Relaxed structures: AgSn2Se3

The Ag and Sn atoms of AgSn2Se3 were arranged in different patterns on the sites that they share. All patterns used one cell of 12 atoms with 6 of these sites, and the atoms and the lattice relaxed.

AgSn2Se3 (C2/m), Immm order, relaxed in r2SCAN (VASP):
{"group": "C2/m", "cell": {"a": 7.086, "b": 12.333, "c": 4.128, "beta": 125.62}, "sites": [["Ag", "2a", 0, 0, 0], ["Se", "2d", 0, 0.5, 0.5], ["Se", "4h", 0, 0.1652, 0.5], ["Sn", "4g", 0, 0.3325, 0]]}

AgSn2Se3 (C2/m), Immm order, relaxed in PBEsol (VASP):
{"group": "C2/m", "cell": {"a": 7.03, "b": 12.092, "c": 4.082, "beta": 125.39}, "sites": [["Ag", "2a", 0, 0, 0], ["Se", "2d", 0, 0.5, 0.5], ["Se", "4h", 0, 0.1601, 0.5], ["Sn", "4g", 0, 0.3312, 0]]}

AgSn2Se3 (C2/c), relaxed in PBEsol (VASP):
{"group": "C2/c", "cell": {"a": 6.967, "b": 12.215, "c": 7.049, "beta": 109.44}, "sites": [["Ag", "4e", 0, 0.0878, 0.75], ["Se", "4c", 0.25, 0.25, 0], ["Se", "8f", 0.2388, 0.0797, 0.5], ["Sn", "4e", 0, 0.2554, 0.25], ["Sn", "4e", 0, 0.4178, 0.75]]}

AgSn2Se3 (C2/m), C2/m order, relaxed in PBEsol (VASP):
{"group": "C2/m", "cell": {"a": 7.034, "b": 12.222, "c": 6.987, "beta": 109.66}, "sites": [["Ag", "4g", 0, 0.3325, 0], ["Se", "4i", 0.2377, 0.5, 0.2372], ["Se", "8j", 0.25, 0.1701, 0.2386], ["Sn", "2a", 0, 0, 0], ["Sn", "2d", 0, 0.5, 0.5], ["Sn", "4h", 0, 0.1647, 0.5]]}
